Computed properties of MgScAuCu (F-43m)

This crystal was built from MgScIrCu (F-43m) by replacing Ir by Au.

Structure relaxed by r2SCAN in our DFT code. Relaxed separately: the hybrid HSE06 (our DFT code).

Computing times, on virtual CPUs of a shared Intel Xeon server
Method | k-points | One run
r2SCAN (our DFT code) | 11×11×11 | 68 s on 1 CPU
revTPSS (VASP) | 11×11×11 | not given
HSE12s (our DFT code) | 9×9×9 | 73 s on 6 CPUs
HSE06 (our DFT code) | 9×9×9 | 71 s on 6 CPUs
One run is the wall time to compute the 4-atom cell from scratch, at fixed geometry with those k-points, plus any analysis of its bands, orbitals and charges, which differs between methods.

The plasma energy is the unscreened one, from the bands' slopes on the Fermi surface, which was sampled on a fine grid of its own, and not on the k-mesh. It is not the plasmon's energy, which is shifted by transitions between bands. Among metals that have been measured, Drude fits to optical data mostly come within 10% of such values for simple and noble metals. They are up to about 40% lower for transition metals and their compounds, and lower still for strongly correlated ones. Spin-orbit coupling can matter with Au: in tests on metals with 5d elements, it lowered the plasma energy by 5% typically and 17% at most. The resistivity is only the part that phonons cause in a perfect, ordered crystal, by the Boltzmann equation with harmonic phonons and no thermal expansion. In tests, half of 74 compounds measured 1.1 to 2 times r2SCAN's value, or 1.2 to 2.1 times PBEsol's, in part from their defects. A quarter measured more, carbides often several times as much, and a few about a third less than was computed. Spin-orbit coupling is left out, and can matter with Au: in tests with Ta, W, Re, Ir and Pt, leaving it out put the resistivity 4 to 36% low. HSE06 tends to make a metal's bands too wide and its moments too large, so a GGA is often nearer to measurement.

data_MgScAuCu
_symmetry_space_group_name_H-M 'F-43m'
_symmetry_Int_Tables_number 216
_cell_length_a 6.507
_cell_length_b 6.507
_cell_length_c 6.507
_cell_angle_alpha 90
_cell_angle_beta 90
_cell_angle_gamma 90
loop_
_atom_site_label
_atom_site_fract_x
_atom_site_fract_y
_atom_site_fract_z
Mg1 0 0 0.5
Sc1 0 0 0
Cu1 0.25 0.25 0.75
Au1 0.25 0.25 0.25

At 0 K, r2SCAN finds no imaginary vibration in a supercell of 256 atoms.

Property | Method and value
Formation energy (eV/atom) | r2SCAN gives −0.511, HSE06 gives −0.505
Volume per atom (Å³) | r2SCAN gives 17.22, HSE06 gives 17.53
Resistivity from phonons at 300 K (mean over directions), in μΩ cm | r2SCAN gives 14.8
Drude plasma energy (mean over directions), in eV | r2SCAN gives 5.89

It has no band gap in r2SCAN. It has none in HSE12s or HSE06 either.